Relaxed structures: Co2AlSi2

Films of Co2AlSi2 were cut with (0001) or (10-10) faces. Each has the bulk's composition, and bare surfaces. Indices refer to the conventional cell of the ordered crystal (P-3m1). The in-plane lattice was held at the bulk's, and all atoms relaxed.

Co2AlSi2 (P-3m1), relaxed in PBE (GPAW):
{"group": "P-3m1", "cell": {"a": 3.94, "c": 4.636}, "sites": [["Al", "1a", 0, 0, 0], ["Co", "2d", "1/3", "2/3", 0.1623], ["Si", "2d", "1/3", "2/3", 0.6522]]}

The (0001) surface of Co2AlSi2 (P-3m1), 13.9 Å film, relaxed in PBE (GPAW):
15
Lattice="3.9397 0 0 -1.9698 3.4119 0 0 0 25.4682" pbc="T T F"
Si 1.97 1.137 6.541
Co 0 2.275 7.295
Al 0 0 8.004
Co 1.97 1.137 8.87
Si 0 2.275 9.682
Si 1.97 1.137 11.123
Co 0 2.275 11.982
Al 0 0 12.734
Co 1.97 1.137 13.486
Si 0 2.275 14.345
Si 1.97 1.137 15.786
Co 0 2.275 16.599
Al 0 0 17.464
Co 1.97 1.137 18.173
Si 0 2.275 18.927

The (10-10) surface of Co2AlSi2 (P-3m1), 10.2 Å film, relaxed in PBE (GPAW):
15
Lattice="3.9397 0 0 0 4.636 0 0 0 22.0753" pbc="T T F"
Co 0 0.743 6.546
Si 0 3.007 6.614
Al 1.97 0.061 7.518
Si 0 1.601 8.756
Co 0 3.88 8.777
Co 1.97 0.739 9.877
Si 1.97 3.022 9.904
Al 0 0 11.038
Si 1.97 1.614 12.171
Co 1.97 3.897 12.198
Co 0 0.756 13.299
Si 0 3.035 13.319
Al 1.97 4.575 14.557
Si 0 1.629 15.461
Co 0 3.893 15.53
